Relaxed structures: MgZnO2

In MgZnO2, one O atom in 16 (next to 3 Mg and 1 Zn) was replaced by N or Br. All runs used one cell of 32 atoms, in which the atoms and the lattice relaxed.

Br substituting for O (next to 3 Mg and 1 Zn) in MgZnO2 (P3m1), 1 in 16, relaxed in PBE (VASP):
{"group": "P3m1", "cell": {"a": 6.706, "c": 10.728}, "sites": [["Br", "1a", 0, 0, 0.4134], ["Mg", "1a", 0, 0, 0.7581], ["Mg", "1b", "1/3", "2/3", 0.4991], ["Mg", "3d", 0.0072, 0.5036, 0.7531], ["Mg", "3d", 0.374, 0.187, 0.5162], ["O", "1a", 0, 0, 0.9476], ["O", "1b", "1/3", "2/3", 0.2007], ["O", "1b", "1/3", "2/3", 0.6884], ["O", "3d", 0.007, 0.5035, 0.9376], ["O", "3d", 0.3343, 0.1672, 0.6976], ["O", "3d", 0.344, 0.172, 0.1842], ["O", "3d", 0.5011, 0.0023, 0.4502], ["Zn", "1a", 0, 0, 0.1725], ["Zn", "1b", "1/3", "2/3", 0.0092], ["Zn", "3d", 0.3498, 0.1749, 0.994], ["Zn", "3d", 0.5016, 0.0032, 0.2516]]}
